Computed properties of MgNiPtIn (P4/mmm)

This crystal was modelled from MgCo2Sn (P4/mmm) by replacing Sn by In, then making a 2 + 2 superlattice of Co and Pt (001) planes, then replacing Co by Ni.

Method
r2SCAN: meta-GGA DFT (VASP), gave the structure
SevenNet-0: machine-learned potential, relaxed for itself

Computing times, on virtual CPUs of a shared Intel Xeon server
Method | k-points | One run
r2SCAN (VASP) | 8×8×3 | not given
r2SCAN-L (VASP) | 8×8×3 | not given
SevenNet-0 | n/a | under 1 s on 1 CPU
PBEsol+DMFT (w2dynamics) | 8×8×2 | 14 min on 8 CPUs
One run is the wall time to compute the 16-atom cell from scratch, at fixed geometry with those k-points, plus any analysis of its bands, orbitals and charges, which differs between methods. DMFT's k-points and times are for primitive cells, which can have fewer atoms, and one run covers its bands and all the iterations of its loop.

The properties listed below are for a state with no moment on Ni. The density of states is a broadened average over interpolated bands, and can be 20% or more from the value at the Fermi level itself.

Properties
Property | Method and value
Formation energy (eV/atom) | r2SCAN gives −0.460, SevenNet-0 gives −0.447
Volume per atom (Å³) | r2SCAN gives 15.47, SevenNet-0 gives 15.76
Bulk modulus (GPa) | SevenNet-0 gives 127
Density of states within 0.4 eV of E_F (states/eV per atom) | r2SCAN gives 0.39

It has no band gap in r2SCAN. Dynamical mean-field theory (PBEsol+DMFT in w2dynamics; U = 8.5 eV and J = 0.93 eV on Ni d) describes the paramagnet at 600 K. Such results depend on U and J. The paramagnet is a Fermi liquid. It has a mass enhancement of 1.2 and no large unscreened d moment.

Stability
At 0 K, SevenNet-0 finds it unstable, with imaginary vibration in a supercell of 64 atoms (down to 31i cm⁻¹).

Structure
The crystal is tetragonal (P4/mmm). Its primitive cell in fractional coordinates:
a, b, c = 4.182, 4.182, 14.155 Å; α, β, γ = 90°, 90°, 90°
Mg 0 0 0.9874
Mg 0 0 0.25
Mg 0 0 0.5126
Mg 0 0 0.75
Pt 0 0.5 0.1172
Pt 0 0.5 0.3828
Pt 0.5 0 0.1172
Pt 0.5 0 0.3828
Ni 0 0.5 0.634
Ni 0 0.5 0.866
Ni 0.5 0 0.634
Ni 0.5 0 0.866
In 0.5 0.5 0.9815
In 0.5 0.5 0.25
In 0.5 0.5 0.5185
In 0.5 0.5 0.75